Relaxed structures: TiNiSi

Films of TiNiSi with (001) faces were cut to different thicknesses. Each has the bulk's composition, and bare surfaces. The in-plane lattice was held at the bulk's, and all atoms relaxed.

The (001) surface of TiNiSi (Pnma), 3.5 Å film, relaxed in PBE (VASP):
6
Lattice="6.1584 0 0 0 3.6637 0 0 0 15.5454" pbc="T T F"
Si 1.322 2.748 6.716
Ti 3.254 0.916 6.801
Ni 5.295 2.748 7.652
Ni 0.864 0.916 7.893
Ti 2.905 2.748 8.744
Si 4.836 0.916 8.83

The (001) surface of TiNiSi (Pnma), 7.0 Å film, relaxed in PBE (VASP):
12
Lattice="6.1584 0 0 0 3.6637 0 0 0 19.0601" pbc="T T F"
Ti 3.195 0.916 6.68
Si 1.347 2.748 6.804
Ni 5.271 2.748 7.432
Ni 0.916 0.916 8.165
Si 4.789 0.916 8.695
Ti 2.957 2.748 8.95
Ti 6.037 2.748 10.11
Si 1.709 0.916 10.365
Ni 3.995 0.916 10.895
Ni 2.192 2.748 11.628
Si 4.426 2.748 12.256
Ti 0.115 0.916 12.38

The (001) surface of TiNiSi (Pnma), 10.5 Å film, relaxed in PBE (VASP):
18
Lattice="6.1584 0 0 0 3.6637 0 0 0 22.5748" pbc="T T F"
Ti 3.19 0.916 6.652
Si 1.368 2.748 6.805
Ni 5.27 2.748 7.424
Ni 0.905 0.916 8.169
Si 4.759 0.916 8.67
Ti 2.918 2.748 9
Ti 6.04 2.748 10.047
Si 1.648 0.916 10.416
Ni 3.947 0.916 10.864
Ni 2.211 2.748 11.71
Si 4.51 2.748 12.159
Ti 0.119 0.916 12.528
Ti 3.241 0.916 13.575
Si 1.4 2.748 13.905
Ni 5.253 2.748 14.406
Ni 0.888 0.916 15.151
Si 4.79 0.916 15.77
Ti 2.968 2.748 15.922

The (001) surface of TiNiSi (Pnma), 14.1 Å film, relaxed in PBE (VASP):
24
Lattice="6.1584 0 0 0 3.6637 0 0 0 26.0896" pbc="T T F"
Ti 3.19 0.916 6.648
Si 1.377 2.748 6.803
Ni 5.277 2.748 7.423
Ni 0.907 0.916 8.171
Si 4.758 0.916 8.666
Ti 2.921 2.748 9.003
Ti 6.042 2.748 10.038
Si 1.648 0.916 10.415
Ni 3.953 0.916 10.861
Ni 2.213 2.748 11.707
Si 4.518 2.748 12.148
Ti 0.145 0.916 12.548
Ti 3.224 0.916 13.542
Si 1.439 2.748 13.942
Ni 5.292 2.748 14.383
Ni 0.873 0.916 15.229
Si 4.727 0.916 15.675
Ti 2.963 2.748 16.052
Ti 6.001 2.748 17.086
Si 1.679 0.916 17.424
Ni 3.987 0.916 17.918
Ni 2.198 2.748 18.666
Si 4.456 2.748 19.287
Ti 0.111 0.916 19.441
